Crystal record: Y10FeNiTe8 (P4/m)

Y10FeNiTe8 was modelled from Y5NiSe4 (I4/m) by replacing Se by Te, then replacing 50% of the Ni by Fe in an ordered pattern.

How was it computed?
The geometry is from r2SCAN (our DFT code, 500 eV cutoff) under symmetry constraints. Values from the hybrid HSE06 (our DFT code) and PBEsol (our DFT code) follow a separate relaxation.

Computing times, on virtual CPUs of a shared AMD EPYC server
Method | k-points | One run
r2SCAN (our DFT code) | 5×3×3 | 48 s on 2 CPUs
r2SCAN (GPAW) | 5×3×3 | not given
PBEsol (our DFT code) | 5×3×3 | 51 s on 1 CPU
r2SCAN (our DFT code, second run) | 5×3×3 | 42 s on 2 CPUs
HSE06 (our DFT code) | 5×3×3 | 76 s on 8 CPUs
PBEsol+DMFT (w2dynamics) | 6×4×4 | not given
One run is the wall time to compute the 20-atom cell from scratch, at fixed geometry with those k-points, plus any analysis of its bands, orbitals and charges, which differs between methods. DMFT's k-points and times are for primitive cells, which can have fewer atoms, and one run covers its bands and all the iterations of its loop.

The properties listed below are for a state with no moment on Fe or Ni. HSE06 tends to make a metal's bands too wide and its moments too large, so a GGA is often nearer to measurement. The density of states is a broadened average over interpolated bands, and can be 20% or more from the value at the Fermi level itself.

Where are the atoms?
The crystal is tetragonal (P4/m). Its primitive cell in extended XYZ format, in Å:
20
Lattice="0 0 -6.1102 0 9.6774 0 9.6774 0 0" pbc="T T T"
Fe 0 0 -3.055
Ni 4.839 4.839 0
Te 8.813 2.999 0
Te 3.932 7.819 -3.055
Te 5.746 1.858 -3.055
Te 0.865 6.678 0
Te 6.678 8.813 0
Te 1.858 3.932 -3.055
Te 7.819 5.746 -3.055
Te 2.999 0.865 0
Y 0 0 0
Y 4.839 4.839 -3.055
Y 7.326 5.725 0
Y 2.39 0.827 -3.055
Y 7.287 8.851 -3.055
Y 2.352 3.952 0
Y 3.952 7.326 0
Y 8.851 2.39 -3.055
Y 0.827 7.287 -3.055
Y 5.725 2.352 0

What does the calculation predict?
Formation energy (eV/atom): r2SCAN gives −1.247, HSE06 gives −1.198, PBEsol gives −1.108
Volume per atom (Å³): r2SCAN gives 28.61, HSE06 gives 28.22, PBEsol gives 27.09
Density of states within 0.4 eV of E_F (states/eV per atom): r2SCAN gives 0.60, HSE06 gives 0.51, PBEsol gives 0.69

It has no band gap in r2SCAN, and the states at the Fermi level are mainly Y d. It has none in HSE06 either. Dynamical mean-field theory (PBEsol+DMFT in w2dynamics; U = 6.6 eV and J = 0.82 eV on Fe d; U = 8.5 eV and J = 0.93 eV on Ni d; a static U of 2 eV on Te p) describes the paramagnet at 600 K. Such results depend on U and J, and some true Mott insulators stay metals. The paramagnet is a Fermi liquid. It has a mass enhancement of 1.0 and no large unscreened d moment.

What is known of its stability?
At 0 K, PBEsol finds it unstable, with imaginary vibration at the zone centre (down to 84i cm⁻¹).